Computed properties of Ru2SbS (Pmm2)

Ru2SbS was built from Ru2PS (Pmm2; itself made from TaS by substitution) by replacing P by Sb.

How was it computed?
LDA: plane-wave DFT (our DFT code), gave the structure
SevenNet-0: machine-learned potential, relaxed for itself

Computing times, on virtual CPUs of a shared Intel Xeon (Granite Rapids) server
Method | k-points | One run
LDA (our DFT code) | 11×12×6 | 73 s on 1 CPU
r2SCAN (VASP) | 11×12×6 | not given
SevenNet-0 | n/a | 1 s on 1 CPU
One run is the wall time to compute the 4-atom cell from scratch, at fixed geometry with those k-points, plus any analysis of its bands, orbitals and charges, which differs between methods.

A machine-learned potential finds that this structure, once disturbed, distorts and gains at least 100 meV per atom. The density of states is a broadened average over interpolated bands, and can be 20% or more from the value at the Fermi level itself. The formation energy's elemental references include the S8 molecule. The Fermi velocity is from interpolated bands, which at times puts it 10 to 20% too low.

Where are the atoms?
The crystal is orthorhombic (Pmm2). Its primitive cell in fractional coordinates:
a, b, c = 3.616, 2.928, 6.021 Å; α, β, γ = 90°, 90°, 90°
Sb 0 0.5 0.0071
S 0.5 0.5 0.4827
Ru 0 0 0.4004
Ru 0.5 0 0.7766

What is known of its stability?
At 0 K, SevenNet-0 finds it unstable, with imaginary vibration at the zone centre (down to 104i cm⁻¹).

What does the calculation predict?
Method | Formation energy (eV/atom) | Volume per atom (Å³) | Density of states at E_F (states/eV per atom) | Mean Fermi velocity (10⁵ m/s)
LDA | −0.077 | 15.93 | 0.54 | 3.6
SevenNet-0 | −0.088 | 16.60 | n/a | n/a

It has no band gap in LDA, and the states at the Fermi level are mainly Ru d.